Relaxed structures: Co2AlSi2

The amount of As in Co2AlSi2 was varied, by putting it in place of one Co atom in cells of 45, 30 and 15 atoms. In each cell the atoms and the lattice relaxed.

Co2AlSi2 (P-3m1), relaxed in HSE12s:
{"group": "P-3m1", "cell": {"a": 3.858, "c": 4.532}, "sites": [["Al", "1a", 0, 0, 0], ["Co", "2d", "1/3", "2/3", 0.1608], ["Si", "2d", "1/3", "2/3", 0.6515]]}

As substituting for Co in Co2AlSi2 (P-3m1), 5.56% As, relaxed in r2SCAN:
{"group": "R3m", "cell": {"a": 11.84, "c": 13.705}, "sites": [["Al", "9b", 0.2149, 0.4299, 0.453], ["Al", "9b", 0.2201, 0.11, 0.1153], ["Al", "9b", 0.2219, 0.4437, 0.1099], ["As", "3a", 0, 0, 0.7266], ["Co", "3a", 0, 0, 0.0629], ["Co", "3a", 0, 0, 0.3874], ["Co", "9b", 0.1051, 0.2101, 0.8243], ["Co", "9b", 0.1076, 0.2151, 0.4998], ["Co", "9b", 0.1101, 0.5551, 0.832], ["Co", "18c", 0.0025, 0.3355, 0.7233], ["Si", "3a", 0, 0, 0.2274], ["Si", "3a", 0, 0, 0.551], ["Si", "3a", 0, 0, 0.9068], ["Si", "9b", 0.0741, 0.5371, 0.3234], ["Si", "9b", 0.1102, 0.2204, 0.329], ["Si", "9b", 0.1109, 0.2219, 0.9942], ["Si", "18c", 0.0025, 0.3286, 0.2259]]}

As substituting for Co in Co2AlSi2 (P-3m1), 5.56% As, relaxed in PBEsol:
{"group": "R3m", "cell": {"a": 11.846, "c": 13.701}, "sites": [["Al", "9b", 0.2151, 0.4302, 0.4532], ["Al", "9b", 0.2201, 0.1101, 0.1155], ["Al", "9b", 0.2218, 0.4437, 0.1096], ["As", "3a", 0, 0, 0.7261], ["Co", "3a", 0, 0, 0.0631], ["Co", "3a", 0, 0, 0.3873], ["Co", "9b", 0.1054, 0.2109, 0.8245], ["Co", "9b", 0.1075, 0.2149, 0.4995], ["Co", "9b", 0.1101, 0.5551, 0.8317], ["Co", "18c", 0.0022, 0.3353, 0.7235], ["Si", "3a", 0, 0, 0.2273], ["Si", "3a", 0, 0, 0.551], ["Si", "3a", 0, 0, 0.9065], ["Si", "9b", 0.0752, 0.5376, 0.3235], ["Si", "9b", 0.1102, 0.2203, 0.329], ["Si", "9b", 0.111, 0.2219, 0.9942], ["Si", "18c", 0.0024, 0.3284, 0.2259]]}

As substituting for Co in Co2AlSi2 (P-3m1), 5.56% As, relaxed in r2SCAN+rVV10:
{"group": "R3m", "cell": {"a": 11.818, "c": 13.686}, "sites": [["Al", "9b", 0.2149, 0.4299, 0.7863], ["Al", "9b", 0.2201, 0.1101, 0.4487], ["Al", "9b", 0.2218, 0.4437, 0.4432], ["As", "3a", 0, 0, 0.0601], ["Co", "3a", 0, 0, 0.3962], ["Co", "3a", 0, 0, 0.7208], ["Co", "9b", 0.1051, 0.2102, 0.1576], ["Co", "9b", 0.1076, 0.2151, 0.8331], ["Co", "9b", 0.1102, 0.5551, 0.1652], ["Co", "18c", 0.0023, 0.3354, 0.0567], ["Si", "3a", 0, 0, 0.24], ["Si", "3a", 0, 0, 0.5607], ["Si", "3a", 0, 0, 0.8846], ["Si", "9b", 0.0744, 0.5372, 0.6567], ["Si", "9b", 0.1102, 0.2203, 0.6623], ["Si", "9b", 0.1109, 0.2218, 0.3275], ["Si", "18c", 0.0024, 0.3286, 0.5593]]}

As substituting for Co in Co2AlSi2 (P-3m1), 5.56% As, relaxed in HSE06:
{"group": "R3m", "cell": {"a": 11.82, "c": 13.585}, "sites": [["Al", "9b", 0.2141, 0.4282, 0.4533], ["Al", "9b", 0.22, 0.11, 0.115], ["Al", "9b", 0.2217, 0.4435, 0.1099], ["As", "3a", 0, 0, 0.7287], ["Co", "3a", 0, 0, 0.0646], ["Co", "3a", 0, 0, 0.3883], ["Co", "9b", 0.1032, 0.2064, 0.8224], ["Co", "9b", 0.1071, 0.2143, 0.4989], ["Co", "9b", 0.1099, 0.555, 0.8318], ["Co", "18c", 0.003, 0.3359, 0.7238], ["Si", "3a", 0, 0, 0.2279], ["Si", "3a", 0, 0, 0.5521], ["Si", "3a", 0, 0, 0.9083], ["Si", "9b", 0.0746, 0.5373, 0.3231], ["Si", "9b", 0.1095, 0.219, 0.3289], ["Si", "9b", 0.1111, 0.2222, 0.9936], ["Si", "18c", 0.0032, 0.3282, 0.2261]]}

As substituting for Co in Co2AlSi2 (P-3m1), 5.56% As, relaxed in HSE12s:
{"group": "R3m", "cell": {"a": 11.764, "c": 13.517}, "sites": [["Al", "9b", 0.2138, 0.4277, 0.7867], ["Al", "9b", 0.2199, 0.11, 0.448], ["Al", "9b", 0.2216, 0.4433, 0.4433], ["As", "3a", 0, 0, 0.0625], ["Co", "3a", 0, 0, 0.3987], ["Co", "3a", 0, 0, 0.722], ["Co", "9b", 0.1027, 0.2054, 0.1553], ["Co", "9b", 0.107, 0.2141, 0.8319], ["Co", "9b", 0.1099, 0.5549, 0.1652], ["Co", "18c", 0.0033, 0.336, 0.0571], ["Si", "3a", 0, 0, 0.2424], ["Si", "3a", 0, 0, 0.5616], ["Si", "3a", 0, 0, 0.8859], ["Si", "9b", 0.0744, 0.5372, 0.6561], ["Si", "9b", 0.1093, 0.2186, 0.6622], ["Si", "9b", 0.1107, 0.5554, 0.9936], ["Si", "18c", 0.0029, 0.3279, 0.5595]]}

As substituting for Co in Co2AlSi2 (P-3m1), 8.33% As, relaxed in r2SCAN:
{"group": "P31m", "cell": {"a": 6.861, "c": 9.173}, "sites": [["Al", "3c", 0, 0.6482, 0.0227], ["Al", "3c", 0, 0.6658, 0.4973], ["As", "1a", 0, 0, 0.9208], ["Co", "1a", 0, 0, 0.423], ["Co", "2b", "1/3", "2/3", 0.4149], ["Co", "2b", "1/3", "2/3", 0.9193], ["Co", "3c", 0, 0.3106, 0.0711], ["Co", "3c", 0, 0.3325, 0.5828], ["Si", "1a", 0, 0, 0.1918], ["Si", "1a", 0, 0, 0.6609], ["Si", "2b", "1/3", "2/3", 0.1746], ["Si", "2b", "1/3", "2/3", 0.6661], ["Si", "3c", 0, 0.3323, 0.326], ["Si", "3c", 0, 0.3925, 0.8181]]}

As substituting for Co in Co2AlSi2 (P-3m1), 8.33% As, relaxed in PBEsol:
{"group": "P31m", "cell": {"a": 6.863, "c": 9.169}, "sites": [["Al", "3c", 0, 0.6485, 0.0229], ["Al", "3c", 0, 0.6656, 0.497], ["As", "1a", 0, 0, 0.92], ["Co", "1a", 0, 0, 0.423], ["Co", "2b", "1/3", "2/3", 0.4154], ["Co", "2b", "1/3", "2/3", 0.9197], ["Co", "3c", 0, 0.3109, 0.0713], ["Co", "3c", 0, 0.3323, 0.5822], ["Si", "1a", 0, 0, 0.1911], ["Si", "1a", 0, 0, 0.6609], ["Si", "2b", "1/3", "2/3", 0.1746], ["Si", "2b", "1/3", "2/3", 0.6663], ["Si", "3c", 0, 0.3324, 0.3257], ["Si", "3c", 0, 0.39, 0.8186]]}

As substituting for Co in Co2AlSi2 (P-3m1), 8.33% As, relaxed in r2SCAN+rVV10:
{"group": "P31m", "cell": {"a": 6.847, "c": 9.16}, "sites": [["Al", "3c", 0, 0.6481, 0.0226], ["Al", "3c", 0, 0.6657, 0.4973], ["As", "1a", 0, 0, 0.921], ["Co", "1a", 0, 0, 0.423], ["Co", "2b", "1/3", "2/3", 0.415], ["Co", "2b", "1/3", "2/3", 0.9194], ["Co", "3c", 0, 0.3105, 0.071], ["Co", "3c", 0, 0.3324, 0.5827], ["Si", "1a", 0, 0, 0.1918], ["Si", "1a", 0, 0, 0.6612], ["Si", "2b", "1/3", "2/3", 0.1747], ["Si", "2b", "1/3", "2/3", 0.6662], ["Si", "3c", 0, 0.3324, 0.3259], ["Si", "3c", 0, 0.392, 0.8181]]}

As substituting for Co in Co2AlSi2 (P-3m1), 8.33% As, relaxed in HSE06:
{"group": "P31m", "cell": {"a": 6.846, "c": 9.096}, "sites": [["Al", "3c", 0, 0.645, 0.0224], ["Al", "3c", 0, 0.6655, 0.4974], ["As", "1a", 0, 0, 0.9254], ["Co", "1a", 0, 0, 0.4259], ["Co", "2b", "1/3", "2/3", 0.4145], ["Co", "2b", "1/3", "2/3", 0.9203], ["Co", "3c", 0, 0.3055, 0.0681], ["Co", "3c", 0, 0.3324, 0.5821], ["Si", "1a", 0, 0, 0.1948], ["Si", "1a", 0, 0, 0.6633], ["Si", "2b", "1/3", "2/3", 0.1751], ["Si", "2b", "1/3", "2/3", 0.6655], ["Si", "3c", 0, 0.332, 0.3259], ["Si", "3c", 0, 0.3904, 0.8174]]}

As substituting for Co in Co2AlSi2 (P-3m1), 8.33% As, relaxed in HSE12s:
{"group": "P31m", "cell": {"a": 6.813, "c": 9.06}, "sites": [["Al", "3c", 0, 0.6435, 0.0221], ["Al", "3c", 0, 0.6653, 0.4973], ["As", "1a", 0, 0, 0.9269], ["Co", "1a", 0, 0, 0.4274], ["Co", "2b", "1/3", "2/3", 0.4141], ["Co", "2b", "1/3", "2/3", 0.9198], ["Co", "3c", 0, 0.3036, 0.0675], ["Co", "3c", 0, 0.3322, 0.5821], ["Si", "1a", 0, 0, 0.1965], ["Si", "1a", 0, 0, 0.6642], ["Si", "2b", "1/3", "2/3", 0.1753], ["Si", "2b", "1/3", "2/3", 0.6652], ["Si", "3c", 0, 0.332, 0.3259], ["Si", "3c", 0, 0.3901, 0.8171]]}

As substituting for Co in Co2AlSi2 (P-3m1), 16.7% As, relaxed in r2SCAN:
15
Lattice="3.955 0 4.8038 -1.9775 3.4251 4.8038 -1.9775 -3.4251 4.8038" pbc="T T T"
Al -0.044 -0.032 4.664
Co 1.978 -1.142 5.556
Co 0 2.283 5.648
As -1.978 -1.142 6.005
Si 0.292 -2.434 6.47
Si 1.701 0.964 6.47
Si -1.993 1.47 6.47
Si 1.978 -1.142 7.916
Si 0 2.283 7.963
Si -1.978 -1.142 8.239
Co -0.036 -2.332 8.717
Co -1.918 1.135 8.717
Co 1.953 1.197 8.717
Al 0.05 -0.022 9.468
Al -0.006 0.054 14.272

As substituting for Co in Co2AlSi2 (P-3m1), 16.7% As, relaxed in PBEsol:
15
Lattice="3.9574 0 4.787 -1.9787 3.4272 4.787 -1.9787 -3.4272 4.787" pbc="T T T"
Al -0.041 -0.031 4.646
Co 1.979 -1.142 5.53
Co 0 2.285 5.628
As -1.979 -1.142 5.96
Si 0.285 -2.431 6.449
Si 1.71 0.969 6.449
Si -1.994 1.462 6.449
Si 1.979 -1.142 7.888
Si 0 2.285 7.937
Si -1.979 -1.142 8.201
Co -0.037 -2.329 8.699
Co -1.922 1.133 8.699
Co 1.958 1.196 8.699
Al 0.047 -0.02 9.433
Al -0.006 0.051 14.22

As substituting for Co in Co2AlSi2 (P-3m1), 16.7% As, relaxed in r2SCAN+rVV10:
15
Lattice="3.9478 0 4.794 -1.9739 3.4189 4.794 -1.9739 -3.4189 4.794" pbc="T T T"
Al -0.044 -0.032 4.655
Co 1.974 -1.14 5.542
Co 0 2.279 5.635
As -1.974 -1.14 5.988
Si 0.289 -2.428 6.457
Si 1.701 0.964 6.457
Si -1.99 1.464 6.457
Si 1.974 -1.14 7.899
Si 0 2.279 7.945
Si -1.974 -1.14 8.219
Co -0.037 -2.327 8.702
Co -1.914 1.132 8.702
Co 1.951 1.195 8.702
Al 0.049 -0.022 9.449
Al -0.006 0.054 14.243

As substituting for Co in Co2AlSi2 (P-3m1), 16.7% As, relaxed in HSE06:
15
Lattice="3.9435 0 4.7798 -1.9718 3.4152 4.7798 -1.9718 -3.4152 4.7798" pbc="T T T"
Al -0.04 -0.036 4.635
Co 1.972 -1.138 5.527
Co 0 2.277 5.626
As -1.972 -1.138 5.985
Si 0.292 -2.423 6.437
Si 1.7 0.959 6.437
Si -1.991 1.464 6.437
Si 1.972 -1.138 7.869
Si 0 2.277 7.928
Si -1.972 -1.138 8.21
Co -0.04 -2.323 8.671
Co -1.911 1.127 8.671
Co 1.951 1.196 8.671
Al 0.051 -0.017 9.415
Al -0.011 0.053 14.195

As substituting for Co in Co2AlSi2 (P-3m1), 16.7% As, relaxed in HSE12s:
15
Lattice="3.9305 0 4.7664 -1.9652 3.4039 4.7664 -1.9652 -3.4039 4.7664" pbc="T T T"
Al -0.035 -0.036 4.625
Co 1.965 -1.135 5.514
Co 0 2.269 5.626
As -1.965 -1.135 5.978
Si 0.295 -2.414 6.413
Si 1.693 0.951 6.413
Si -1.988 1.462 6.413
Si 1.965 -1.135 7.845
Si 0 2.269 7.909
Si -1.965 -1.135 8.202
Co -0.037 -2.312 8.635
Co -1.909 1.124 8.635
Co 1.947 1.188 8.635
Al 0.049 -0.013 9.391
Al -0.013 0.049 14.157
